Relaxed structures: PdAgSn4

In PdAgSn4, every Ag atom was replaced by Cu or In. Each began in the structure of PdAgSn4, and the atoms and the lattice relaxed within its symmetry.

PdAgSn4 (P4/mmm), relaxed in r2SCAN (our DFT code):
{"group": "P4/mmm", "cell": {"a": 4.628, "c": 6.74}, "sites": [["Ag", "1d", 0.5, 0.5, 0.5], ["Pd", "1a", 0, 0, 0], ["Sn", "4i", 0, 0.5, 0.2394]]}

PdAgSn4 (P4/mmm), relaxed in PBEsol (our DFT code):
{"group": "P4/mmm", "cell": {"a": 4.605, "c": 6.66}, "sites": [["Ag", "1d", 0.5, 0.5, 0.5], ["Pd", "1a", 0, 0, 0], ["Sn", "4i", 0, 0.5, 0.2405]]}

PdAgSn4 (P4/mmm), relaxed in WC (GPAW):
{"group": "P4/mmm", "cell": {"a": 4.614, "c": 6.656}, "sites": [["Ag", "1d", 0.5, 0.5, 0.5], ["Pd", "1a", 0, 0, 0], ["Sn", "4i", 0, 0.5, 0.2407]]}

PdAgSn4 (P4/mmm), relaxed in SCAN+rVV10 (VASP):
{"group": "P4/mmm", "cell": {"a": 4.59, "c": 6.701}, "sites": [["Ag", "1d", 0.5, 0.5, 0.5], ["Pd", "1a", 0, 0, 0], ["Sn", "4i", 0, 0.5, 0.239]]}

PdAgSn4 (P4/mmm), relaxed in r2SCAN+SOC (our DFT code):
{"group": "P4/mmm", "cell": {"a": 4.627, "c": 6.74}, "sites": [["Ag", "1d", 0.5, 0.5, 0.5], ["Pd", "1a", 0, 0, 0], ["Sn", "4i", 0, 0.5, 0.2393]]}

PdAgSn4 (P4/mmm), relaxed in HSE06 (our DFT code):
{"group": "P4/mmm", "cell": {"a": 4.704, "c": 6.523}, "sites": [["Ag", "1d", 0.5, 0.5, 0.5], ["Pd", "1a", 0, 0, 0], ["Sn", "4i", 0, 0.5, 0.2408]]}

PdAgSn4 (P4/mmm), relaxed in LDA (SIESTA):
{"group": "P4/mmm", "cell": {"a": 4.587, "c": 6.618}, "sites": [["Ag", "1d", 0.5, 0.5, 0.5], ["Pd", "1a", 0, 0, 0], ["Sn", "4i", 0, 0.5, 0.2412]]}

PdCuSn4 (P4/mmm), relaxed in PBEsol (our DFT code):
{"group": "P4/mmm", "cell": {"a": 4.544, "c": 6.4}, "sites": [["Cu", "1d", 0.5, 0.5, 0.5], ["Pd", "1a", 0, 0, 0], ["Sn", "4i", 0, 0.5, 0.253]]}

PdCuSn4 (P4/mmm), relaxed in r2SCAN+SOC (our DFT code):
{"group": "P4/mmm", "cell": {"a": 4.568, "c": 6.438}, "sites": [["Cu", "1d", 0.5, 0.5, 0.5], ["Pd", "1a", 0, 0, 0], ["Sn", "4i", 0, 0.5, 0.253]]}

PdCuSn4 (P4/mmm), relaxed in HSE06 (our DFT code):
{"group": "P4/mmm", "cell": {"a": 4.614, "c": 6.346}, "sites": [["Cu", "1d", 0.5, 0.5, 0.5], ["Pd", "1a", 0, 0, 0], ["Sn", "4i", 0, 0.5, 0.2525]]}

PdInSn4 (P4/mmm), relaxed in PBEsol (our DFT code):
{"group": "P4/mmm", "cell": {"a": 4.655, "c": 7.146}, "sites": [["In", "1d", 0.5, 0.5, 0.5], ["Pd", "1a", 0, 0, 0], ["Sn", "4i", 0, 0.5, 0.2211]]}

PdInSn4 (P4/mmm), relaxed in WC (GPAW):
{"group": "P4/mmm", "cell": {"a": 4.67, "c": 7.106}, "sites": [["In", "1d", 0.5, 0.5, 0.5], ["Pd", "1a", 0, 0, 0], ["Sn", "4i", 0, 0.5, 0.222]]}

PdInSn4 (P4/mmm), relaxed in SCAN+rVV10 (VASP):
{"group": "P4/mmm", "cell": {"a": 4.657, "c": 7.136}, "sites": [["In", "1d", 0.5, 0.5, 0.5], ["Pd", "1a", 0, 0, 0], ["Sn", "4i", 0, 0.5, 0.2202]]}

PdInSn4 (P4/mmm), relaxed in r2SCAN+SOC (our DFT code):
{"group": "P4/mmm", "cell": {"a": 4.692, "c": 7.174}, "sites": [["In", "1d", 0.5, 0.5, 0.5], ["Pd", "1a", 0, 0, 0], ["Sn", "4i", 0, 0.5, 0.2207]]}

PdInSn4 (P4/mmm), relaxed in HSE06 (our DFT code):
{"group": "P4/mmm", "cell": {"a": 4.72, "c": 7.075}, "sites": [["In", "1d", 0.5, 0.5, 0.5], ["Pd", "1a", 0, 0, 0], ["Sn", "4i", 0, 0.5, 0.2216]]}

PdInSn4 (P4/mmm), relaxed in LDA (SIESTA):
{"group": "P4/mmm", "cell": {"a": 4.657, "c": 7.01}, "sites": [["In", "1d", 0.5, 0.5, 0.5], ["Pd", "1a", 0, 0, 0], ["Sn", "4i", 0, 0.5, 0.2237]]}

PdCuSn4 (P4/mmm), held on the lattice of PdAgSn4, relaxed in r2SCAN (our DFT code):
{"group": "P4/mmm", "cell": {"a": 4.627, "c": 6.74}, "sites": [["Cu", "1d", 0.5, 0.5, 0.5], ["Pd", "1a", 0, 0, 0], ["Sn", "4i", 0, 0.5, 0.2512]]}

PdCuSn4 (P4/mmm), held on the lattice of PdAgSn4, relaxed in PBEsol (our DFT code):
{"group": "P4/mmm", "cell": {"a": 4.605, "c": 6.66}, "sites": [["Cu", "1d", 0.5, 0.5, 0.5], ["Pd", "1a", 0, 0, 0], ["Sn", "4i", 0, 0.5, 0.2515]]}

PdCuSn4 (P4/mmm), held on the lattice of PdAgSn4, relaxed in r2SCAN+SOC (our DFT code):
{"group": "P4/mmm", "cell": {"a": 4.627, "c": 6.741}, "sites": [["Cu", "1d", 0.5, 0.5, 0.5], ["Pd", "1a", 0, 0, 0], ["Sn", "4i", 0, 0.5, 0.2512]]}

PdCuSn4 (P4/mmm), held on the lattice of PdAgSn4, relaxed in HSE06 (our DFT code):
{"group": "P4/mmm", "cell": {"a": 4.703, "c": 6.529}, "sites": [["Cu", "1d", 0.5, 0.5, 0.5], ["Pd", "1a", 0, 0, 0], ["Sn", "4i", 0, 0.5, 0.2512]]}
